Relaxed structures: Y2ScInN4

Biaxial strain was applied to Y2ScInN4 in the (001) plane. Positive strain is tensile. The atoms and the rest of the lattice relaxed, so that the only stress is the imposed one.

Y2ScInN4 (P4/mmm), relaxed in BEEF-vdW (VASP):
{"group": "P4/mmm", "cell": {"a": 4.799, "c": 4.774}, "sites": [["In", "1d", 0.5, 0.5, 0.5], ["N", "1a", 0, 0, 0], ["N", "1c", 0.5, 0.5, 0], ["N", "2e", 0, 0.5, 0.5], ["Sc", "1b", 0, 0, 0.5], ["Y", "2f", 0, 0.5, 0]]}

Y2ScInN4 (P4/mmm), relaxed in HSE06 (VASP):
{"group": "P4/mmm", "cell": {"a": 4.749, "c": 4.726}, "sites": [["In", "1d", 0.5, 0.5, 0.5], ["N", "1a", 0, 0, 0], ["N", "1c", 0.5, 0.5, 0], ["N", "2e", 0, 0.5, 0.5], ["Sc", "1b", 0, 0, 0.5], ["Y", "2f", 0, 0.5, 0]]}

Y2ScInN4 (P4/mmm), -0.5% biaxial strain in the (001) plane, relaxed in r2SCAN (VASP):
{"group": "P4/mmm", "cell": {"a": 4.744, "c": 4.759}, "sites": [["In", "1d", 0.5, 0.5, 0.5], ["N", "1a", 0, 0, 0], ["N", "1c", 0.5, 0.5, 0], ["N", "2e", 0, 0.5, 0.5], ["Sc", "1b", 0, 0, 0.5], ["Y", "2f", 0, 0.5, 0]]}

Y2ScInN4 (P4/mmm), -0.5% biaxial strain in the (001) plane, relaxed in PBEsol (Quantum ESPRESSO):
{"group": "P4/mmm", "cell": {"a": 4.711, "c": 4.725}, "sites": [["In", "1d", 0.5, 0.5, 0.5], ["N", "1a", 0, 0, 0], ["N", "1c", 0.5, 0.5, 0], ["N", "2e", 0, 0.5, 0.5], ["Sc", "1b", 0, 0, 0.5], ["Y", "2f", 0, 0.5, 0]]}

Y2ScInN4 (P4/mmm), -0.5% biaxial strain in the (001) plane, relaxed in BEEF-vdW (VASP):
{"group": "P4/mmm", "cell": {"a": 4.775, "c": 4.789}, "sites": [["In", "1d", 0.5, 0.5, 0.5], ["N", "1a", 0, 0, 0], ["N", "1c", 0.5, 0.5, 0], ["N", "2e", 0, 0.5, 0.5], ["Sc", "1b", 0, 0, 0.5], ["Y", "2f", 0, 0.5, 0]]}

Y2ScInN4 (P4/mmm), -0.5% biaxial strain in the (001) plane, relaxed in HSE06 (VASP):
{"group": "P4/mmm", "cell": {"a": 4.725, "c": 4.74}, "sites": [["In", "1d", 0.5, 0.5, 0.5], ["N", "1a", 0, 0, 0], ["N", "1c", 0.5, 0.5, 0], ["N", "2e", 0, 0.5, 0.5], ["Sc", "1b", 0, 0, 0.5], ["Y", "2f", 0, 0.5, 0]]}

Y2ScInN4 (P4/mmm), -1% biaxial strain in the (001) plane, relaxed in r2SCAN (VASP):
{"group": "P4/mmm", "cell": {"a": 4.72, "c": 4.774}, "sites": [["In", "1d", 0.5, 0.5, 0.5], ["N", "1a", 0, 0, 0], ["N", "1c", 0.5, 0.5, 0], ["N", "2e", 0, 0.5, 0.5], ["Sc", "1b", 0, 0, 0.5], ["Y", "2f", 0, 0.5, 0]]}

Y2ScInN4 (P4/mmm), -1% biaxial strain in the (001) plane, relaxed in PBEsol (Quantum ESPRESSO):
{"group": "P4/mmm", "cell": {"a": 4.687, "c": 4.739}, "sites": [["In", "1d", 0.5, 0.5, 0.5], ["N", "1a", 0, 0, 0], ["N", "1c", 0.5, 0.5, 0], ["N", "2e", 0, 0.5, 0.5], ["Sc", "1b", 0, 0, 0.5], ["Y", "2f", 0, 0.5, 0]]}

Y2ScInN4 (P4/mmm), -1% biaxial strain in the (001) plane, relaxed in BEEF-vdW (VASP):
{"group": "P4/mmm", "cell": {"a": 4.751, "c": 4.804}, "sites": [["In", "1d", 0.5, 0.5, 0.5], ["N", "1a", 0, 0, 0], ["N", "1c", 0.5, 0.5, 0], ["N", "2e", 0, 0.5, 0.5], ["Sc", "1b", 0, 0, 0.5], ["Y", "2f", 0, 0.5, 0]]}

Y2ScInN4 (P4/mmm), -1% biaxial strain in the (001) plane, relaxed in HSE06 (VASP):
{"group": "P4/mmm", "cell": {"a": 4.701, "c": 4.755}, "sites": [["In", "1d", 0.5, 0.5, 0.5], ["N", "1a", 0, 0, 0], ["N", "1c", 0.5, 0.5, 0], ["N", "2e", 0, 0.5, 0.5], ["Sc", "1b", 0, 0, 0.5], ["Y", "2f", 0, 0.5, 0]]}

Y2ScInN4 (P4/mmm), -1.5% biaxial strain in the (001) plane, relaxed in r2SCAN (VASP):
{"group": "P4/mmm", "cell": {"a": 4.697, "c": 4.789}, "sites": [["In", "1d", 0.5, 0.5, 0.5], ["N", "1a", 0, 0, 0], ["N", "1c", 0.5, 0.5, 0], ["N", "2e", 0, 0.5, 0.5], ["Sc", "1b", 0, 0, 0.5], ["Y", "2f", 0, 0.5, 0]]}

Y2ScInN4 (P4/mmm), -1.5% biaxial strain in the (001) plane, relaxed in PBEsol (Quantum ESPRESSO):
{"group": "P4/mmm", "cell": {"a": 4.663, "c": 4.753}, "sites": [["In", "1d", 0.5, 0.5, 0.5], ["N", "1a", 0, 0, 0], ["N", "1c", 0.5, 0.5, 0], ["N", "2e", 0, 0.5, 0.5], ["Sc", "1b", 0, 0, 0.5], ["Y", "2f", 0, 0.5, 0]]}

Y2ScInN4 (P4/mmm), -1.5% biaxial strain in the (001) plane, relaxed in BEEF-vdW (VASP):
{"group": "P4/mmm", "cell": {"a": 4.727, "c": 4.819}, "sites": [["In", "1d", 0.5, 0.5, 0.5], ["N", "1a", 0, 0, 0], ["N", "1c", 0.5, 0.5, 0], ["N", "2e", 0, 0.5, 0.5], ["Sc", "1b", 0, 0, 0.5], ["Y", "2f", 0, 0.5, 0]]}

Y2ScInN4 (P4/mmm), -1.5% biaxial strain in the (001) plane, relaxed in HSE06 (VASP):
{"group": "P4/mmm", "cell": {"a": 4.678, "c": 4.77}, "sites": [["In", "1d", 0.5, 0.5, 0.5], ["N", "1a", 0, 0, 0], ["N", "1c", 0.5, 0.5, 0], ["N", "2e", 0, 0.5, 0.5], ["Sc", "1b", 0, 0, 0.5], ["Y", "2f", 0, 0.5, 0]]}

Y2ScInN4 (P4/mmm), -1.5% biaxial strain in the (001) plane, other dimensions held, relaxed in r2SCAN (VASP):
{"group": "P4/mmm", "cell": {"a": 4.697, "c": 4.745}, "sites": [["In", "1d", 0.5, 0.5, 0.5], ["N", "1a", 0, 0, 0], ["N", "1c", 0.5, 0.5, 0], ["N", "2e", 0, 0.5, 0.5], ["Sc", "1b", 0, 0, 0.5], ["Y", "2f", 0, 0.5, 0]]}

Y2ScInN4 (P4/mmm), -1.5% biaxial strain in the (001) plane, other dimensions held, relaxed in PBEsol (Quantum ESPRESSO):
{"group": "P4/mmm", "cell": {"a": 4.663, "c": 4.711}, "sites": [["In", "1d", 0.5, 0.5, 0.5], ["N", "1a", 0, 0, 0], ["N", "1c", 0.5, 0.5, 0], ["N", "2e", 0, 0.5, 0.5], ["Sc", "1b", 0, 0, 0.5], ["Y", "2f", 0, 0.5, 0]]}

Y2ScInN4 (P4/mmm), -1.5% biaxial strain in the (001) plane, other dimensions held, relaxed in BEEF-vdW (VASP):
{"group": "P4/mmm", "cell": {"a": 4.727, "c": 4.774}, "sites": [["In", "1d", 0.5, 0.5, 0.5], ["N", "1a", 0, 0, 0], ["N", "1c", 0.5, 0.5, 0], ["N", "2e", 0, 0.5, 0.5], ["Sc", "1b", 0, 0, 0.5], ["Y", "2f", 0, 0.5, 0]]}

Y2ScInN4 (P4/mmm), -1.5% biaxial strain in the (001) plane, other dimensions held, relaxed in HSE06 (VASP):
{"group": "P4/mmm", "cell": {"a": 4.678, "c": 4.726}, "sites": [["In", "1d", 0.5, 0.5, 0.5], ["N", "1a", 0, 0, 0], ["N", "1c", 0.5, 0.5, 0], ["N", "2e", 0, 0.5, 0.5], ["Sc", "1b", 0, 0, 0.5], ["Y", "2f", 0, 0.5, 0]]}
